Relaxed structures: HfPtSe4

In HfPtSe4, one Pt atom in 4 was replaced by Sn or La. All runs used one cell of 24 atoms, in which the atoms and the lattice relaxed.

HfPtSe4 (P-3m1), relaxed in r2SCAN+D3(BJ) (VASP):
{"group": "P-3m1", "cell": {"a": 3.722, "c": 11.7}, "sites": [["Hf", "1b", 0, 0, 0.5], ["Pt", "1a", 0, 0, 0], ["Se", "2d", "1/3", "2/3", 0.3664], ["Se", "2d", "1/3", "2/3", 0.8889]]}

Sn substituting for Pt in HfPtSe4 (P-3m1), 1 in 4, relaxed in r2SCAN+D3(BJ) (VASP):
{"group": "P-3m1", "cell": {"a": 7.472, "c": 11.925}, "sites": [["Hf", "1b", 0, 0, 0.5], ["Hf", "3f", 0, 0.5, 0.5], ["Pt", "3e", 0, 0.5, 0], ["Se", "2d", "1/3", "2/3", 0.1092], ["Se", "2d", "1/3", "2/3", 0.6292], ["Se", "6i", 0.1665, 0.3329, 0.3688], ["Se", "6i", 0.1767, 0.3535, 0.883], ["Sn", "1a", 0, 0, 0]]}

Sn substituting for Pt in HfPtSe4 (P-3m1), 1 in 4, relaxed in PBE+D3(BJ) (GPAW):
{"group": "P-3m1", "cell": {"a": 7.466, "c": 11.505}, "sites": [["Hf", "1b", 0, 0, 0.5], ["Hf", "3f", 0, 0.5, 0.5], ["Pt", "3e", 0, 0.5, 0], ["Se", "2d", "1/3", "2/3", 0.114], ["Se", "2d", "1/3", "2/3", 0.6356], ["Se", "6i", 0.1664, 0.3328, 0.3615], ["Se", "6i", 0.1768, 0.3535, 0.8779], ["Sn", "1a", 0, 0, 0]]}

La substituting for Pt in HfPtSe4 (P-3m1), 1 in 4, relaxed in r2SCAN+D3(BJ) (VASP):
{"group": "P-3m1", "cell": {"a": 7.487, "c": 12.266}, "sites": [["Hf", "1b", 0, 0, 0.5], ["Hf", "3f", 0, 0.5, 0.5], ["La", "1a", 0, 0, 0], ["Pt", "3e", 0, 0.5, 0], ["Se", "2d", "1/3", "2/3", 0.106], ["Se", "2d", "1/3", "2/3", 0.624], ["Se", "6i", 0.1663, 0.3325, 0.3723], ["Se", "6i", 0.1902, 0.3803, 0.8745]]}

La substituting for Pt in HfPtSe4 (P-3m1), 1 in 4, relaxed in PBE+D3(BJ) (GPAW):
{"group": "P-3m1", "cell": {"a": 7.457, "c": 11.932}, "sites": [["Hf", "1b", 0, 0, 0.5], ["Hf", "3f", 0, 0.5, 0.5], ["La", "1a", 0, 0, 0], ["Pt", "3e", 0, 0.5, 0], ["Se", "2d", "1/3", "2/3", 0.1103], ["Se", "2d", "1/3", "2/3", 0.6291], ["Se", "6i", 0.1662, 0.3323, 0.3658], ["Se", "6i", 0.1899, 0.3798, 0.8694]]}
